Relaxed structures: PdNi3GeSi3

In PdNi3GeSi3, every Ni atom was replaced by Co, Ru or Ir. Each began in the structure of PdNi3GeSi3, and the atoms and the lattice relaxed within its symmetry.

PdIr3GeSi3 (Pm), relaxed in PBEsol:
{"group": "Pm", "cell": {"a": 5.498, "b": 3.421, "c": 6.178, "beta": 90.63}, "sites": [["Ge", "1b", 0.8138, 0.5, 0.4246], ["Ir", "1a", 0.0055, 0, 0.1955], ["Ir", "1a", 0.4986, 0, 0.2941], ["Ir", "1b", 0.4951, 0.5, 0.7066], ["Pd", "1b", 0.9992, 0.5, 0.8031], ["Si", "1a", 0.1947, 0, 0.5697], ["Si", "1a", 0.6712, 0, 0.9327], ["Si", "1b", 0.3219, 0.5, 0.0737]]}

PdIr3GeSi3 (Pm), held on the lattice of PdNi3GeSi3, relaxed in PBEsol:
{"group": "Pm", "cell": {"a": 5.259, "b": 3.409, "c": 5.731, "beta": 90.34}, "sites": [["Ge", "1b", 0.8252, 0.5, 0.4177], ["Ir", "1a", 0.0145, 0, 0.1877], ["Ir", "1a", 0.5076, 0, 0.3033], ["Ir", "1b", 0.4862, 0.5, 0.697], ["Pd", "1b", 0.9897, 0.5, 0.8108], ["Si", "1a", 0.1813, 0, 0.5808], ["Si", "1a", 0.6651, 0, 0.9224], ["Si", "1b", 0.3303, 0.5, 0.0803]]}
